Relaxed structures: WAs2

Biaxial strain was applied to WAs2 in the (010) plane. Positive strain is tensile. The atoms and the rest of the lattice relaxed, so that the only stress is the imposed one.

WAs2 (C2/m), -1.2% biaxial strain in the (010) plane, relaxed in r2SCAN:
{"group": "C2/m", "cell": {"a": 8.964, "b": 3.383, "c": 7.622, "beta": 119.42}, "sites": [["As", "4i", 0.0961, 0.5, 0.8916], ["As", "4i", 0.1456, 0, 0.5326], ["W", "4i", 0.1531, 0, 0.2007]]}

WAs2 (C2/m), -1.2% biaxial strain in the (010) plane, relaxed in PBEsol:
{"group": "C2/m", "cell": {"a": 8.948, "b": 3.333, "c": 7.574, "beta": 119.16}, "sites": [["As", "4i", 0.0971, 0.5, 0.8898], ["As", "4i", 0.1457, 0, 0.533], ["W", "4i", 0.1523, 0, 0.1998]]}

WAs2 (C2/m), -1.2% biaxial strain in the (010) plane, relaxed in HSE06:
{"group": "C2/m", "cell": {"a": 8.913, "b": 3.335, "c": 7.637, "beta": 119.65}, "sites": [["As", "4i", 0.096, 0.5, 0.8902], ["As", "4i", 0.144, 0, 0.5301], ["W", "4i", 0.1542, 0, 0.2021]]}

WAs2 (C2/m), +1.2% biaxial strain in the (010) plane, relaxed in r2SCAN:
{"group": "C2/m", "cell": {"a": 9.181, "b": 3.321, "c": 7.807, "beta": 119.42}, "sites": [["As", "4i", 0.0963, 0.5, 0.8942], ["As", "4i", 0.1452, 0, 0.5316], ["W", "4i", 0.1525, 0, 0.2021]]}

WAs2 (C2/m), +1.2% biaxial strain in the (010) plane, relaxed in PBEsol:
{"group": "C2/m", "cell": {"a": 9.166, "b": 3.272, "c": 7.758, "beta": 119.16}, "sites": [["As", "4i", 0.0975, 0.5, 0.8923], ["As", "4i", 0.1455, 0, 0.532], ["W", "4i", 0.1516, 0, 0.2009]]}

WAs2 (C2/m), +1.2% biaxial strain in the (010) plane, relaxed in HSE06:
{"group": "C2/m", "cell": {"a": 9.13, "b": 3.279, "c": 7.822, "beta": 119.65}, "sites": [["As", "4i", 0.096, 0.5, 0.8926], ["As", "4i", 0.1431, 0, 0.5289], ["W", "4i", 0.1537, 0, 0.2034]]}

WAs2 (C2/m), +2.4% biaxial strain in the (010) plane, relaxed in r2SCAN:
{"group": "C2/m", "cell": {"a": 9.29, "b": 3.294, "c": 7.9, "beta": 119.42}, "sites": [["As", "4i", 0.0961, 0.5, 0.8953], ["As", "4i", 0.1456, 0, 0.5317], ["W", "4i", 0.1516, 0, 0.2024]]}

WAs2 (C2/m), +2.4% biaxial strain in the (010) plane, relaxed in PBEsol:
{"group": "C2/m", "cell": {"a": 9.275, "b": 3.243, "c": 7.85, "beta": 119.16}, "sites": [["As", "4i", 0.0973, 0.5, 0.8933], ["As", "4i", 0.1459, 0, 0.5322], ["W", "4i", 0.1509, 0, 0.2013]]}

WAs2 (C2/m), +2.4% biaxial strain in the (010) plane, relaxed in HSE06:
{"group": "C2/m", "cell": {"a": 9.238, "b": 3.256, "c": 7.915, "beta": 119.65}, "sites": [["As", "4i", 0.0956, 0.5, 0.8935], ["As", "4i", 0.1431, 0, 0.5288], ["W", "4i", 0.1531, 0, 0.2039]]}

WAs2 (C2/m), +2.4% biaxial strain in the (010) plane, other dimensions held, relaxed in r2SCAN:
{"group": "C2/m", "cell": {"a": 9.29, "b": 3.349, "c": 7.9, "beta": 119.42}, "sites": [["As", "4i", 0.0955, 0.5, 0.8953], ["As", "4i", 0.1465, 0, 0.5325], ["W", "4i", 0.1514, 0, 0.202]]}

WAs2 (C2/m), +2.4% biaxial strain in the (010) plane, other dimensions held, relaxed in PBEsol:
{"group": "C2/m", "cell": {"a": 9.275, "b": 3.3, "c": 7.85, "beta": 119.16}, "sites": [["As", "4i", 0.0969, 0.5, 0.8937], ["As", "4i", 0.1468, 0, 0.533], ["W", "4i", 0.1507, 0, 0.2009]]}

WAs2 (C2/m), +2.4% biaxial strain in the (010) plane, other dimensions held, relaxed in HSE06:
{"group": "C2/m", "cell": {"a": 9.238, "b": 3.304, "c": 7.915, "beta": 119.65}, "sites": [["As", "4i", 0.0952, 0.5, 0.8936], ["As", "4i", 0.1439, 0, 0.5295], ["W", "4i", 0.1529, 0, 0.2036]]}
